Relaxed structures: Mg2PN3

A uniaxial stress strained Mg2PN3 along [001]. Positive strain is tensile. The atoms and the rest of the lattice relaxed, so that the only stress is the imposed one.

Mg2PN3 (Cmc21), relaxed in N12 (VASP):
{"group": "Cmc2_1", "cell": {"a": 9.604, "b": 5.582, "c": 4.691}, "sites": [["Mg", "8b", 0.1634, 0.1661, 0.5025], ["N", "4a", 0, 0.3897, 0.3735], ["N", "8b", 0.1408, 0.1967, 0.9474], ["P", "4a", 0, 0.3379, 0.0204]]}

Mg2PN3 (Cmc21), relaxed in LAK (VASP):
{"group": "Cmc2_1", "cell": {"a": 9.704, "b": 5.64, "c": 4.735}, "sites": [["Mg", "8b", 0.1634, 0.166, 0.5022], ["N", "4a", 0, 0.3894, 0.3739], ["N", "8b", 0.1406, 0.1968, 0.9476], ["P", "4a", 0, 0.3379, 0.0204]]}

Mg2PN3 (Cmc21), -0.75% uniaxial strain along [001], relaxed in HSE06 (VASP):
{"group": "Cmc2_1", "cell": {"a": 9.716, "b": 5.655, "c": 4.657}, "sites": [["Mg", "8b", 0.1634, 0.1659, 0.4964], ["N", "4a", 0, 0.3914, 0.3767], ["N", "8b", 0.1401, 0.1974, 0.9512], ["P", "4a", 0, 0.3385, 0.0219]]}

Mg2PN3 (Cmc21), -0.75% uniaxial strain along [001], relaxed in PBEsol (VASP):
{"group": "Cmc2_1", "cell": {"a": 9.748, "b": 5.678, "c": 4.669}, "sites": [["Mg", "8b", 0.1633, 0.166, 0.4961], ["N", "4a", 0, 0.3904, 0.3782], ["N", "8b", 0.1407, 0.1964, 0.9508], ["P", "4a", 0, 0.3379, 0.0216]]}

Mg2PN3 (Cmc21), -0.75% uniaxial strain along [001], relaxed in r2SCAN (VASP):
{"group": "Cmc2_1", "cell": {"a": 9.727, "b": 5.659, "c": 4.656}, "sites": [["Mg", "8b", 0.1634, 0.166, 0.4956], ["N", "4a", 0, 0.3907, 0.378], ["N", "8b", 0.1403, 0.197, 0.9512], ["P", "4a", 0, 0.3381, 0.0221]]}

Mg2PN3 (Cmc21), -0.75% uniaxial strain along [001], relaxed in N12 (VASP):
{"group": "Cmc2_1", "cell": {"a": 9.619, "b": 5.595, "c": 4.656}, "sites": [["Mg", "8b", 0.1635, 0.166, 0.4999], ["N", "4a", 0, 0.3901, 0.3755], ["N", "8b", 0.1407, 0.1966, 0.9487], ["P", "4a", 0, 0.3378, 0.021]]}

Mg2PN3 (Cmc21), +0.75% uniaxial strain along [001], relaxed in HSE06 (VASP):
{"group": "Cmc2_1", "cell": {"a": 9.686, "b": 5.628, "c": 4.728}, "sites": [["Mg", "8b", 0.1633, 0.166, 0.5017], ["N", "4a", 0, 0.3908, 0.3726], ["N", "8b", 0.1402, 0.1974, 0.9486], ["P", "4a", 0, 0.3387, 0.0206]]}

Mg2PN3 (Cmc21), +0.75% uniaxial strain along [001], relaxed in PBEsol (VASP):
{"group": "Cmc2_1", "cell": {"a": 9.718, "b": 5.65, "c": 4.74}, "sites": [["Mg", "8b", 0.1632, 0.1662, 0.5014], ["N", "4a", 0, 0.3898, 0.3741], ["N", "8b", 0.1409, 0.1966, 0.9482], ["P", "4a", 0, 0.3381, 0.0205]]}

Mg2PN3 (Cmc21), +0.75% uniaxial strain along [001], relaxed in r2SCAN (VASP):
{"group": "Cmc2_1", "cell": {"a": 9.697, "b": 5.632, "c": 4.727}, "sites": [["Mg", "8b", 0.1633, 0.1662, 0.501], ["N", "4a", 0, 0.39, 0.3739], ["N", "8b", 0.1405, 0.1971, 0.9485], ["P", "4a", 0, 0.3382, 0.0209]]}

Mg2PN3 (Cmc21), +0.75% uniaxial strain along [001], relaxed in N12 (VASP):
{"group": "Cmc2_1", "cell": {"a": 9.59, "b": 5.569, "c": 4.726}, "sites": [["Mg", "8b", 0.1634, 0.1661, 0.505], ["N", "4a", 0, 0.3894, 0.3716], ["N", "8b", 0.1409, 0.1968, 0.9462], ["P", "4a", 0, 0.338, 0.0199]]}

Mg2PN3 (Cmc21), +1.5% uniaxial strain along [001], relaxed in HSE06 (VASP):
{"group": "Cmc2_1", "cell": {"a": 9.672, "b": 5.614, "c": 4.763}, "sites": [["Mg", "8b", 0.1632, 0.1661, 0.5043], ["N", "4a", 0, 0.3905, 0.3706], ["N", "8b", 0.1404, 0.1975, 0.9473], ["P", "4a", 0, 0.3388, 0.02]]}

Mg2PN3 (Cmc21), +1.5% uniaxial strain along [001], relaxed in PBEsol (VASP):
{"group": "Cmc2_1", "cell": {"a": 9.703, "b": 5.637, "c": 4.775}, "sites": [["Mg", "8b", 0.1632, 0.1662, 0.5039], ["N", "4a", 0, 0.3894, 0.3721], ["N", "8b", 0.141, 0.1966, 0.9469], ["P", "4a", 0, 0.3382, 0.0199]]}

Mg2PN3 (Cmc21), +1.5% uniaxial strain along [001], relaxed in r2SCAN (VASP):
{"group": "Cmc2_1", "cell": {"a": 9.682, "b": 5.619, "c": 4.762}, "sites": [["Mg", "8b", 0.1633, 0.1662, 0.5036], ["N", "4a", 0, 0.3897, 0.372], ["N", "8b", 0.1406, 0.1971, 0.9471], ["P", "4a", 0, 0.3383, 0.0202]]}

Mg2PN3 (Cmc21), +1.5% uniaxial strain along [001], relaxed in N12 (VASP):
{"group": "Cmc2_1", "cell": {"a": 9.575, "b": 5.556, "c": 4.761}, "sites": [["Mg", "8b", 0.1634, 0.1661, 0.5074], ["N", "4a", 0, 0.389, 0.3697], ["N", "8b", 0.141, 0.1968, 0.945], ["P", "4a", 0, 0.3381, 0.0192]]}

Mg2PN3 (Cmc21), +1.5% uniaxial strain along [001], relaxed in LAK (VASP):
{"group": "Cmc2_1", "cell": {"a": 9.674, "b": 5.614, "c": 4.806}, "sites": [["Mg", "8b", 0.1634, 0.1661, 0.5074], ["N", "4a", 0, 0.3885, 0.3701], ["N", "8b", 0.1409, 0.1969, 0.9449], ["P", "4a", 0, 0.3381, 0.019]]}

Mg2PN3 (Cmc21), +1.5% uniaxial strain along [001], other dimensions held, relaxed in HSE06 (VASP):
{"group": "Cmc2_1", "cell": {"a": 9.701, "b": 5.641, "c": 4.763}, "sites": [["Mg", "8b", 0.1632, 0.1659, 0.5036], ["N", "4a", 0, 0.3911, 0.3708], ["N", "8b", 0.1401, 0.1978, 0.9479], ["P", "4a", 0, 0.339, 0.0201]]}

Mg2PN3 (Cmc21), +1.5% uniaxial strain along [001], other dimensions held, relaxed in PBEsol (VASP):
{"group": "Cmc2_1", "cell": {"a": 9.733, "b": 5.664, "c": 4.775}, "sites": [["Mg", "8b", 0.1632, 0.1661, 0.5032], ["N", "4a", 0, 0.39, 0.3723], ["N", "8b", 0.1408, 0.1968, 0.9475], ["P", "4a", 0, 0.3384, 0.02]]}

Mg2PN3 (Cmc21), +1.5% uniaxial strain along [001], other dimensions held, relaxed in r2SCAN (VASP):
{"group": "Cmc2_1", "cell": {"a": 9.712, "b": 5.645, "c": 4.762}, "sites": [["Mg", "8b", 0.1633, 0.1661, 0.5029], ["N", "4a", 0, 0.3902, 0.3722], ["N", "8b", 0.1403, 0.1974, 0.9477], ["P", "4a", 0, 0.3385, 0.0203]]}

Mg2PN3 (Cmc21), +1.5% uniaxial strain along [001], other dimensions held, relaxed in N12 (VASP):
{"group": "Cmc2_1", "cell": {"a": 9.604, "b": 5.582, "c": 4.761}, "sites": [["Mg", "8b", 0.1633, 0.1659, 0.5068], ["N", "4a", 0, 0.3895, 0.3699], ["N", "8b", 0.1407, 0.1971, 0.9455], ["P", "4a", 0, 0.3383, 0.0193]]}
